Relaxed structures: Ge2Sb2Te5

In Ge2Sb2Te5, every Te atom was replaced by S or Se. Each began in the structure of Ge2Sb2Te5, and the atoms and the lattice relaxed within its symmetry.

Ge2Sb2S5 (Cm), unstable to distortion according to a learned potential, relaxed in PBE (GPAW):
{"group": "Cm", "cell": {"a": 12.676, "b": 5.505, "c": 8.952, "beta": 133.96}, "sites": [["Ge", "2a", 0.0312, 0.5, 0.0501], ["Ge", "2a", 0.2801, 0, 0.1969], ["S", "2a", 0.0235, 0, 0.013], ["S", "2a", 0.0953, 0.5, 0.3755], ["S", "2a", 0.1779, 0, 0.7609], ["S", "2a", 0.2947, 0.5, 0.216], ["S", "2a", 0.3724, 0, 0.5632], ["Sb", "2a", 0.1073, 0, 0.4189], ["Sb", "2a", 0.4175, 0.5, 0.6054]]}

Ge2Sb2Se5 (Cm), relaxed in PBE (GPAW):
{"group": "Cm", "cell": {"a": 12.889, "b": 5.737, "c": 9.069, "beta": 133.54}, "sites": [["Ge", "2a", 0.0154, 0.5, 0.0222], ["Ge", "2a", 0.4227, 0.5, 0.6436], ["Sb", "2a", 0.1875, 0.5, 0.785], ["Sb", "2a", 0.3202, 0, 0.2148], ["Se", "2a", 0.0875, 0.5, 0.378], ["Se", "2a", 0.1909, 0, 0.7941], ["Se", "2a", 0.2791, 0.5, 0.1762], ["Se", "2a", 0.4058, 0, 0.6041], ["Se", "2a", 0.491, 0.5, 0.982]]}
